Cd2BiBr (R3m)

This crystal was derived from Cd2AsBr (R3m; itself made from CdTe by substitution) by replacing As by Bi.

Structure relaxed by PBE+D3(BJ) in the program VASP.

Computing times, on virtual CPUs of a shared server
Method | k-points | One run
PBE+D3(BJ) (VASP) | 9×9×9 | 2.3 min on 1 CPU
r2SCAN+rVV10 (VASP) | 9×9×9 | 13 min on 1 CPU
HSE06 (VASP) | 5×5×5 | 6.9 min on 16 CPUs
One run is the wall time to compute the 4-atom cell from scratch, at fixed geometry with those k-points, plus any analysis of its bands, orbitals and charges, which differs between methods.

A machine-learned potential finds that this structure, once disturbed, distorts and gains at least 92 meV per atom. The density of states is a broadened average over interpolated bands, and can be 20% or more from the value at the Fermi level itself. The formation energy's elemental references include the Br2 molecule. The Fermi velocity is from interpolated bands, which at times puts it 10 to 20% too low.

data_Cd2BiBr
_symmetry_space_group_name_H-M 'R3m'
_symmetry_Int_Tables_number 160
_cell_length_a 4.794
_cell_length_b 4.794
_cell_length_c 20.549
_cell_angle_alpha 90
_cell_angle_beta 90
_cell_angle_gamma 120
loop_
_atom_site_label
_atom_site_fract_x
_atom_site_fract_y
_atom_site_fract_z
Bi1 0 0 0.1528
Br1 0 0 0.6267
Cd1 0 0 0.0142
Cd2 0 0 0.4563

Method | Formation energy (eV/atom) | Volume per atom (Å³) | Density of states at E_F (states/eV per atom) | Mean Fermi velocity (10⁵ m/s)
PBE+D3(BJ) | −0.177 | 34.08 | 0.17 | 3.6

It has no band gap in PBE+D3(BJ). With 12×12×12 k-points in place of 9×9×9, PBE+D3(BJ) gives a mean Fermi velocity of 3.9 × 10⁵ m/s. Local-orbital optB88-vdW in the program CP2K disagrees on the volume per atom, giving 38.42 Å³.

At 0 K, PBE+D3(BJ) in the program GPAW finds no imaginary vibration at the zone centre.